Relaxed structures: W4S7Se

Shear strain was applied to W4S7Se between [1-100] and [0001]. The strain is the decrease of the right angle between them, in hundredths of a radian. Only the atoms relaxed in the strained cells.

W4S7Se (P3m1), +1.8% shear strain between [1-100] and [0001], relaxed in PBE+D3(BJ) (VASP):
{"group": "Cm", "cell": {"a": 5.488, "b": 3.169, "c": 24.427, "beta": 91.03}, "sites": [["S", "2a", 0.004, 0, 0.4387], ["S", "2a", 0.0052, 0, 0.9431], ["S", "2a", 0.3284, 0, 0.558], ["S", "2a", 0.3293, 0, 0.0622], ["S", "2a", 0.338, 0, 0.6865], ["S", "2a", 0.339, 0, 0.1907], ["S", "2a", 0.4943, 0.5, 0.3102], ["Se", "2a", 0.495, 0.5, 0.8081], ["W", "2a", 0.0008, 0, 0.1265], ["W", "2a", 0.3325, 0, 0.3744], ["W", "2a", 0.3337, 0, 0.8793], ["W", "2a", 0.4999, 0.5, 0.6223]]}

W4S7Se (P3m1), +3.6% shear strain between [1-100] and [0001], relaxed in PBE+D3(BJ) (VASP):
{"group": "Cm", "cell": {"a": 5.489, "b": 3.169, "c": 24.43, "beta": 92.06}, "sites": [["S", "2a", 0.0037, 0, 0.4388], ["S", "2a", 0.0089, 0, 0.9432], ["S", "2a", 0.3248, 0, 0.5579], ["S", "2a", 0.3296, 0, 0.0621], ["S", "2a", 0.3443, 0, 0.6865], ["S", "2a", 0.3491, 0, 0.1906], ["S", "2a", 0.4842, 0.5, 0.3103], ["Se", "2a", 0.4884, 0.5, 0.8082], ["W", "2a", 0.0012, 0, 0.6222], ["W", "2a", 0.006, 0, 0.1264], ["W", "2a", 0.3273, 0, 0.3745], ["W", "2a", 0.3326, 0, 0.8794]]}

W4S7Se (P3m1), +5.4% shear strain between [1-100] and [0001], relaxed in PBE+D3(BJ) (VASP):
{"group": "Cm", "cell": {"a": 5.49, "b": 3.169, "c": 24.435, "beta": 93.09}, "sites": [["S", "2a", 0.0103, 0, 0.9434], ["S", "2a", 0.3235, 0, 0.5577], ["S", "2a", 0.3351, 0, 0.0617], ["S", "2a", 0.3529, 0, 0.6862], ["S", "2a", 0.3647, 0, 0.1903], ["S", "2a", 0.4686, 0.5, 0.3106], ["S", "2a", 0.4982, 0.5, 0.4391], ["Se", "2a", 0.4793, 0.5, 0.8084], ["W", "2a", 0.0049, 0, 0.622], ["W", "2a", 0.0165, 0, 0.126], ["W", "2a", 0.3168, 0, 0.3749], ["W", "2a", 0.3291, 0, 0.8796]]}
